Relaxed structures: RuSi

Films of RuSi with (001) faces were cut to different thicknesses. Each has the bulk's composition, and bare surfaces. The in-plane lattice was held at the bulk's, and all atoms relaxed.

The (001) surface of RuSi (P213), 4.7 Å film, relaxed in PBE (VASP):
8
Lattice="4.7349 0 0 0 4.7349 0 0 0 16.5102" pbc="T T F"
Si 3.853 3.318 6.742
Ru 3.254 0.928 6.756
Si 0.857 0.678 7.481
Ru 1.506 3.048 7.493
Si 3.224 1.69 9.029
Ru 3.874 4.054 9.018
Ru 0.886 1.439 9.755
Si 1.485 3.784 9.768

The (001) surface of RuSi (P213), 7.1 Å film, relaxed in PBE (VASP):
12
Lattice="4.7349 0 0 0 4.7349 0 0 0 18.8777" pbc="T T F"
Ru 3.211 0.741 6.694
Si 3.941 3.1 6.731
Si 0.83 0.718 7.432
Ru 1.681 3.021 7.648
Ru 4.123 4.059 8.943
Si 3.124 1.58 8.963
Ru 0.612 1.691 9.934
Si 1.61 3.947 9.915
Ru 3.054 0.654 11.23
Si 3.905 3.085 11.445
Si 0.794 0.732 12.146
Ru 1.524 3.108 12.184

The (001) surface of RuSi (P213), 9.5 Å film, relaxed in PBE (VASP):
16
Lattice="4.7349 0 0 0 4.7349 0 0 0 21.2453" pbc="T T F"
Ru 3.171 0.728 6.708
Si 3.922 3.081 6.751
Si 0.793 0.705 7.396
Ru 1.633 3 7.643
Si 3.127 1.615 8.964
Ru 4.105 4.084 8.957
Si 1.6 3.953 9.861
Ru 0.588 1.725 10.021
Ru 2.955 0.642 11.224
Si 3.968 3.15 11.385
Si 0.759 0.752 12.281
Ru 1.738 3.018 12.289
Ru 4.001 4.102 13.602
Si 3.161 1.662 13.849
Ru 0.804 1.639 14.537
Si 1.554 4.022 14.494
